Crystal record: SrPdZn (Pnma)

The starting structure is a calculated one from the Materials Cloud three-dimensional crystals database, as copied in the data set Massive Atomic Diversity.

Structure relaxed by r2SCAN in a DFT program. Relaxed separately: the hybrid HSE06, PBEsol and the machine-learned potential PET-OMat-S.

Computing times, on virtual CPUs of a shared AMD EPYC server
Method | k-points | One run
r2SCAN | 4×7×4 | 1.9 min on 1 CPU
PBEsol | 4×7×4 | 95 s on 1 CPU
r2SCAN+D3(BJ) | 4×7×4 | 66 s on 1 CPU
HSE06 | 4×7×4 | 2.5 min on 6 CPUs
PET-OMat-S | n/a | under 1 s on 1 CPU
One run is the wall time to compute the 12-atom cell from scratch, at fixed geometry with those k-points, plus any analysis of its bands, orbitals and charges, which differs between methods.

HSE06 tends to make a metal's bands too wide and its moments too large, so a GGA is often nearer to measurement. The density of states is a broadened average over interpolated bands, and can be 20% or more from the value at the Fermi level itself.

{"space_group": "Pnma (No. 62)", "abc_angstrom": [7.523, 4.52, 7.845], "angles": [90, 90, 90], "sites": [["Zn", "4c", 0.1722, 0.25, 0.4182], ["Sr", "4c", 0.0089, 0.25, 0.804], ["Pd", "4c", 0.3063, 0.25, 0.0935]]}

At 0 K, PBEsol finds no imaginary vibration at the zone centre.

Formation energy (eV/atom): r2SCAN gives −0.572, HSE06 gives −0.619, PBEsol gives −0.526, PET-OMat-S gives −0.557
Volume per atom (Å³): r2SCAN gives 22.23, HSE06 gives 22.84, PBEsol gives 21.51, PET-OMat-S gives 22.94
Bulk modulus (GPa): r2SCAN gives 58, PBEsol gives 62, PET-OMat-S gives 51
Density of states within 0.4 eV of E_F (states/eV per atom): r2SCAN gives 0.39, HSE06 gives 0.35, PBEsol gives 0.41
Shear modulus (GPa): r2SCAN gives 23, PBEsol gives 25, PET-OMat-S gives 21
Debye temperature from elasticity (K): r2SCAN gives 223, PBEsol gives 232, PET-OMat-S gives 214

It has no band gap in r2SCAN. It has none in HSE06 either.